Relaxed structures: Si4GeC3

One point defect at a time was put into Si4GeC3: Si-on-Ge antisite; C vacancy (site 3 of 3); Si vacancy (site 1 of 4). The perfect cell has 32 atoms. Its lattice was held, and the atoms relaxed.

A neutral Si-on-Ge antisite in Si4GeC3 (Cm), 32-atom cell, relaxed in PBE (VASP):
32
Lattice="6.4357 0 0 -3.2179 -5.8062 0.0001 3.2179 -0.0941 -10.9929" pbc="T T T"
Ge 3.221 -3.935 -10.265
Ge 6.432 -3.935 -10.265
C 4.827 -1.013 -10.32
C 8.045 -1.017 -10.317
Si 4.827 -1.034 -8.256
Si 8.045 -1.034 -8.253
Si 3.219 -3.974 -8.007
Si 6.435 -3.974 -8.007
C 3.219 -2.026 -7.65
C 6.434 -2.026 -7.65
C 1.609 -4.891 -7.436
C 4.827 -4.886 -7.437
Si 3.241 -2.196 -5.734
Si 6.413 -2.196 -5.734
Si 1.609 -4.701 -5.5
Si 4.827 -4.681 -5.508
C 0 -3.869 -4.819
C 3.218 -3.869 -4.819
Ge 1.609 -0.988 -4.773
Si 4.827 -0.991 -4.78
Si -0.001 -3.89 -2.764
Si 3.219 -3.89 -2.764
Si 1.609 -1.025 -2.521
Si 4.827 -1.03 -2.544
C -1.609 -4.884 -2.158
C 1.609 -4.887 -2.166
C -0.001 -1.939 -1.949
C 3.219 -1.939 -1.949
Si -1.609 -5.063 -0.251
Si 1.609 -5.071 -0.257
Si -0.001 -1.73 -0.021
Si 3.219 -1.73 -0.021

A neutral C vacancy (site 3 of 3) in Si4GeC3 (Cm), 32-atom cell, relaxed in PBE (VASP):
31
Lattice="6.4357 0 0 -3.2179 -5.8062 0.0001 3.2179 -0.0941 -10.9929" pbc="T T T"
Si 3.259 -1.899 -10.98
Si 6.394 -1.899 -10.98
Ge 3.39 -4.052 -10.33
Ge 6.264 -4.052 -10.33
C 4.827 -0.98 -10.322
C 8.045 -1.199 -10.208
Si 4.827 -1.009 -8.285
Si 8.045 -1.079 -8.247
Si 3.248 -3.985 -8.035
Si 6.406 -3.985 -8.035
C 3.246 -2.016 -7.651
C 6.408 -2.016 -7.651
C 1.609 -4.87 -7.468
C 4.827 -4.914 -7.435
Si 3.315 -2.11 -5.73
Si 6.338 -2.11 -5.73
Si 1.609 -4.574 -5.522
Si 4.827 -4.648 -5.517
C -0.036 -3.778 -4.874
C 3.254 -3.778 -4.874
Ge 1.609 -0.969 -4.78
Ge 4.827 -0.802 -4.583
Si 0.052 -3.816 -2.807
Si 3.165 -3.816 -2.807
Si 1.609 -1.001 -2.511
Si 4.827 -1.066 -2.301
C -1.609 -4.859 -2.167
C 0.021 -1.956 -1.92
C 3.197 -1.956 -1.92
Si 1.609 -5.411 -0.458
Si -1.609 -5.008 -0.262

A neutral Si vacancy (site 1 of 4) in Si4GeC3 (Cm), 32-atom cell, relaxed in PBE (VASP):
31
Lattice="6.4357 0 0 -3.2179 -5.8062 0.0001 3.2179 -0.0941 -10.9929" pbc="T T T"
C 4.827 -1.014 -10.435
C 8.045 -1.023 -10.414
Ge 3.239 -3.933 -10.293
Ge 6.414 -3.933 -10.293
Si 4.827 -1.059 -8.357
Si 8.045 -1.046 -8.28
Si 3.214 -3.974 -8.008
Si 6.439 -3.974 -8.008
C 3.239 -2.022 -7.69
C 6.415 -2.022 -7.69
C 4.827 -4.897 -7.47
C 1.609 -4.926 -7.427
Si 3.569 -2.128 -5.735
Si 6.084 -2.128 -5.735
Si 4.827 -4.76 -5.518
Si 1.609 -4.749 -5.454
Ge 1.609 -1.117 -4.909
C -0.033 -3.879 -4.847
C 3.251 -3.879 -4.847
Ge 4.827 -0.94 -3.043
Si -0.005 -3.838 -2.823
Si 3.223 -3.838 -2.823
Si 1.609 -1.035 -2.641
C -1.609 -4.87 -2.217
C 1.609 -4.774 -2.246
C 0.017 -1.948 -2.077
C 3.201 -1.948 -2.077
Si 1.609 -5.088 -0.376
Si -1.609 -5.056 -0.326
Si -0.016 -1.744 -0.157
Si 3.234 -1.744 -0.157
